Relaxed structures: Si5C3

In Si5C3, every Si atom was replaced by Ge or Sn. Each began in the structure of Si5C3, and the atoms and the lattice relaxed within its symmetry.

Si5C3 (P-43m), relaxed in PBE (VASP):
{"group": "P-43m", "cell": {"a": 4.667}, "sites": [["C", "3c", 0, 0.5, 0.5], ["Si", "1a", 0, 0, 0], ["Si", "4e", 0.2705, 0.2705, 0.2705]]}

Si5C3 (P-43m), relaxed in BLYP (SIESTA):
{"group": "P-43m", "cell": {"a": 4.753}, "sites": [["C", "3c", 0, 0.5, 0.5], ["Si", "1a", 0, 0, 0], ["Si", "4e", 0.269, 0.269, 0.269]]}

Ge5C3 (P-43m), relaxed in BLYP (SIESTA):
{"group": "P-43m", "cell": {"a": 5.025}, "sites": [["C", "3c", 0, 0.5, 0.5], ["Ge", "1a", 0, 0, 0], ["Ge", "4e", 0.2681, 0.2681, 0.2681]]}

Sn5C3 (P-43m), relaxed in PBE (VASP):
{"group": "P-43m", "cell": {"a": 5.506}, "sites": [["C", "3c", 0, 0.5, 0.5], ["Sn", "1a", 0, 0, 0], ["Sn", "4e", 0.277, 0.277, 0.277]]}

Sn5C3 (P-43m), relaxed in r2SCAN (VASP):
{"group": "P-43m", "cell": {"a": 5.459}, "sites": [["C", "3c", 0, 0.5, 0.5], ["Sn", "1a", 0, 0, 0], ["Sn", "4e", 0.2762, 0.2762, 0.2762]]}

Sn5C3 (P-43m), relaxed in BLYP (SIESTA):
{"group": "P-43m", "cell": {"a": 5.677}, "sites": [["C", "3c", 0, 0.5, 0.5], ["Sn", "1a", 0, 0, 0], ["Sn", "4e", 0.2752, 0.2752, 0.2752]]}

Ge5C3 (P-43m), held on the lattice of Si5C3, relaxed in PBE (VASP):
{"group": "P-43m", "cell": {"a": 4.667}, "sites": [["C", "3c", 0, 0.5, 0.5], ["Ge", "1a", 0, 0, 0], ["Ge", "4e", 0.2708, 0.2708, 0.2708]]}

Ge5C3 (P-43m), held on the lattice of Si5C3, relaxed in BLYP (SIESTA):
{"group": "P-43m", "cell": {"a": 4.752}, "sites": [["C", "3c", 0, 0.5, 0.5], ["Ge", "1a", 0, 0, 0], ["Ge", "4e", 0.2695, 0.2695, 0.2695]]}
